Relaxed structures: Ti5In2Sb

Films of Ti5In2Sb with (100) faces were cut to different thicknesses. Each has the bulk's composition, and bare surfaces. Indices refer to the conventional cell of the ordered crystal (I4/mmm). The in-plane lattice was held at the bulk's, and all atoms relaxed.

The (100) surface of Ti5In2Sb (I4/mmm), 4.1 Å film, relaxed in r2SCAN:
16
Lattice="4.171 0 0 0 16.8329 0 0 0 15.0709" pbc="T T F"
Sb 2.086 0 6.259
In 2.086 4.272 6.367
In 2.086 12.561 6.367
Ti 0 1.979 6.488
Ti 0 14.854 6.488
Ti 0 6.393 6.733
Ti 0 10.44 6.733
Ti 2.086 8.416 6.762
Ti 0 0 8.309
Ti 2.086 2.023 8.338
Ti 2.086 14.81 8.338
Ti 2.086 6.437 8.583
Ti 2.086 10.395 8.583
In 0 4.145 8.703
In 0 12.688 8.703
Sb 0 8.416 8.812

The (100) surface of Ti5In2Sb (I4/mmm), 4.1 Å film, relaxed in PBEsol:
16
Lattice="4.1406 0 0 0 16.6114 0 0 0 15.0709" pbc="T T F"
Sb 2.07 0 6.254
In 2.07 4.222 6.373
In 2.07 12.389 6.373
Ti 0 1.955 6.486
Ti 0 14.656 6.486
Ti 0 6.323 6.747
Ti 0 10.289 6.747
Ti 2.07 8.306 6.785
Ti 0 0 8.286
Ti 2.07 1.983 8.324
Ti 2.07 14.628 8.324
Ti 2.07 6.351 8.585
Ti 2.07 10.261 8.585
In 0 4.083 8.697
In 0 12.528 8.697
Sb 0 8.306 8.817

The (100) surface of Ti5In2Sb (I4/mmm), 6.2 Å film, relaxed in r2SCAN:
24
Lattice="4.171 0 0 0 16.8329 0 0 0 17.1412" pbc="T T F"
In 2.086 4.273 6.296
In 2.086 12.56 6.296
Sb 2.086 0 6.497
Ti 0 6.414 6.581
Ti 2.086 8.416 6.614
Ti 0 10.419 6.581
Ti 0 2.029 6.665
Ti 0 14.804 6.665
Ti 0 0 8.571
Ti 2.086 2.062 8.571
In 0 4.239 8.571
Ti 2.086 6.4 8.571
Sb 0 8.416 8.571
Ti 2.086 10.433 8.571
In 0 12.594 8.571
Ti 2.086 14.771 8.571
Ti 0 2.029 10.476
Ti 2.086 8.416 10.528
Ti 0 14.804 10.476
Sb 2.086 0 10.645
Ti 0 6.414 10.56
Ti 0 10.419 10.56
In 2.086 4.273 10.845
In 2.086 12.56 10.845

The (100) surface of Ti5In2Sb (I4/mmm), 6.2 Å film, relaxed in PBEsol:
24
Lattice="4.1406 0 0 0 16.6114 0 0 0 17.1412" pbc="T T F"
In 2.07 4.207 6.32
In 2.07 12.405 6.32
Sb 2.07 0 6.504
Ti 0 6.337 6.61
Ti 2.07 8.306 6.636
Ti 0 10.275 6.61
Ti 0 1.986 6.687
Ti 0 14.626 6.687
Ti 0 0 8.571
Ti 2.07 2.019 8.571
In 0 4.173 8.571
Ti 2.07 6.312 8.571
Sb 0 8.306 8.571
Ti 2.07 10.299 8.571
In 0 12.438 8.571
Ti 2.07 14.592 8.571
Ti 0 1.986 10.454
Ti 0 6.337 10.531
Ti 2.07 8.306 10.505
Ti 0 10.275 10.531
Ti 0 14.626 10.454
Sb 2.07 0 10.637
In 2.07 4.207 10.821
In 2.07 12.405 10.821

The (100) surface of Ti5In2Sb (I4/mmm), 8.3 Å film, relaxed in r2SCAN:
32
Lattice="4.171 0 0 0 16.8329 0 0 0 19.2115" pbc="T T F"
In 2.086 4.325 6.268
In 2.086 12.508 6.268
Sb 2.086 0 6.383
Ti 0 2.026 6.573
Ti 0 14.806 6.573
Ti 0 6.451 6.677
Ti 0 10.382 6.677
Ti 2.086 8.416 6.755
Ti 0 0 8.455
Ti 2.086 2.068 8.471
In 0 4.216 8.521
In 0 12.617 8.521
Ti 2.086 14.765 8.471
Ti 2.086 6.407 8.665
Sb 0 8.416 8.732
Ti 2.086 10.426 8.665
Sb 2.086 0 10.48
Ti 0 2.009 10.547
Ti 0 14.824 10.547
In 2.086 4.201 10.691
Ti 0 6.348 10.74
Ti 0 10.485 10.74
In 2.086 12.632 10.691
Ti 2.086 8.416 10.756
Ti 0 0 12.457
Ti 2.086 1.966 12.534
Ti 2.086 14.867 12.534
Ti 2.086 6.39 12.638
Ti 2.086 10.443 12.638
Sb 0 8.416 12.828
In 0 4.091 12.944
In 0 12.742 12.944

The (100) surface of Ti5In2Sb (I4/mmm), 8.3 Å film, relaxed in PBEsol:
32
Lattice="4.1406 0 0 0 16.6114 0 0 0 19.2115" pbc="T T F"
In 2.07 4.263 6.292
In 2.07 12.349 6.292
Sb 2.07 0 6.424
Ti 0 1.995 6.61
Ti 0 14.617 6.61
Ti 0 6.373 6.696
Ti 0 10.238 6.696
Ti 2.07 8.306 6.771
Ti 0 0 8.481
Ti 2.07 2.034 8.496
In 0 4.159 8.53
In 0 12.453 8.53
Ti 2.07 14.578 8.496
Ti 2.07 6.324 8.666
Sb 0 8.306 8.723
Ti 2.07 10.288 8.666
Sb 2.07 0 10.488
Ti 0 1.982 10.545
Ti 0 14.629 10.545
In 2.07 4.147 10.681
Ti 0 6.272 10.715
Ti 2.07 8.306 10.73
Ti 0 10.339 10.715
In 2.07 12.464 10.681
Ti 0 0 12.44
Ti 2.07 1.933 12.516
Ti 2.07 14.679 12.516
Ti 2.07 6.311 12.602
Ti 2.07 10.3 12.602
Sb 0 8.306 12.788
In 0 4.043 12.92
In 0 12.568 12.92

The (100) surface of Ti5In2Sb (I4/mmm), 10.4 Å film, relaxed in r2SCAN:
40
Lattice="4.171 0 0 0 16.8329 0 0 0 21.2818" pbc="T T F"
In 2.086 4.268 6.25
In 2.086 12.565 6.25
Sb 2.086 0 6.491
Ti 0 2.005 6.632
Ti 0 6.403 6.595
Ti 2.086 8.416 6.636
Ti 0 10.43 6.595
Ti 0 14.828 6.632
In 0 4.204 8.501
In 0 12.629 8.501
Ti 0 0 8.587
Ti 2.086 2.033 8.571
Ti 2.086 6.407 8.565
Sb 0 8.416 8.611
Ti 2.086 10.426 8.565
Ti 2.086 14.8 8.571
Sb 2.086 0 10.641
Ti 0 2.046 10.641
In 2.086 4.244 10.641
Ti 0 6.388 10.641
Ti 2.086 8.416 10.641
Ti 0 10.445 10.641
In 2.086 12.589 10.641
Ti 0 14.787 10.641
Ti 0 0 12.695
Ti 2.086 2.033 12.71
Ti 2.086 6.407 12.717
Sb 0 8.416 12.671
Ti 2.086 10.426 12.717
Ti 2.086 14.8 12.71
In 0 4.204 12.781
In 0 12.629 12.781
Ti 2.086 8.416 14.646
Ti 0 2.005 14.65
Ti 0 6.403 14.686
Ti 0 10.43 14.686
Ti 0 14.828 14.65
Sb 2.086 0 14.79
In 2.086 4.268 15.032
In 2.086 12.565 15.032

The (100) surface of Ti5In2Sb (I4/mmm), 10.4 Å film, relaxed in PBEsol:
40
Lattice="4.1406 0 0 0 16.6114 0 0 0 21.2818" pbc="T T F"
In 2.07 4.208 6.285
In 2.07 12.403 6.285
Sb 2.07 0 6.513
Ti 0 6.331 6.633
Ti 0 10.28 6.633
Ti 0 1.968 6.656
Ti 2.07 8.306 6.68
Ti 0 14.644 6.656
In 0 4.141 8.519
In 0 12.47 8.519
Ti 0 0 8.584
Ti 2.07 1.997 8.585
Ti 2.07 6.321 8.585
Sb 0 8.306 8.633
Ti 2.07 10.29 8.585
Ti 2.07 14.614 8.585
Sb 2.07 0 10.641
Ti 0 2.003 10.641
In 2.07 4.179 10.641
Ti 0 6.298 10.641
Ti 2.07 8.306 10.641
Ti 0 10.313 10.641
In 2.07 12.432 10.641
Ti 0 14.609 10.641
Sb 0 8.306 12.649
Ti 0 0 12.698
Ti 2.07 1.997 12.696
Ti 2.07 6.321 12.697
Ti 2.07 10.29 12.697
Ti 2.07 14.614 12.696
In 0 4.141 12.763
In 0 12.47 12.763
Ti 0 1.968 14.626
Ti 0 6.331 14.649
Ti 2.07 8.306 14.601
Ti 0 10.28 14.649
Ti 0 14.644 14.626
Sb 2.07 0 14.769
In 2.07 4.208 14.997
In 2.07 12.403 14.997
